Sb2BiBrI2 (Pmn21)

Sb2BiBrI2 was built from Sb2AsBrI2 (Pmn21; itself made from SbSI by substitution) by replacing As by Bi.

Method
The DFT code relaxed the cell in PBE+D3(BJ), with the DFT code's soft PAW datasets, plane waves to 420 eV, Gaussian smearing of 0.02 eV. A copy was also relaxed with the machine-learned potential PET-OMat-S+D3(BJ).

Computing times, on virtual CPUs of a shared Intel Xeon (Granite Rapids) server
Method | k-points | One run
PBE+D3(BJ) | 6×3×3 | 3.7 min on 1 CPU
PET-OMat-S+D3(BJ) | n/a | under 1 s on 1 CPU
One run is the wall time to compute the 12-atom cell from scratch, at fixed geometry with those k-points, plus any analysis of its bands, orbitals and charges, which differs between methods.

The formation energy's elemental references include the Br2 molecule and the I2 molecule.

Properties
Formation energy (eV/atom): PBE+D3(BJ) gives −0.346, PET-OMat-S+D3(BJ) gives −0.343
Volume per atom (Å³): PBE+D3(BJ) gives 33.84, PET-OMat-S+D3(BJ) gives 33.88
Bulk modulus (GPa): PET-OMat-S+D3(BJ) gives 21

It has no band gap in PBE+D3(BJ).

Stability
At 0 K, PET-OMat-S+D3(BJ) finds no imaginary vibration in a supercell of 48 atoms.

Structure
Orthorhombic, Pmn21 (No. 31), with a = 4.329 Å, b = 9.245 Å, c = 10.147 Å
Bi 2a (0, 0.453, 0.5605)
Br 2a (0, 0.902, 0.9465)
Sb 2a (0, 0.142, 0.6407), 2a (0, 0.611, 0.8601)
I 2a (0, 0.778, 0.3341), 2a (0, 0.217, 0.1580)

Bi has 3 I at 3.78 to 3.87 and 4 Sb at 2.98 to 3.38 Å.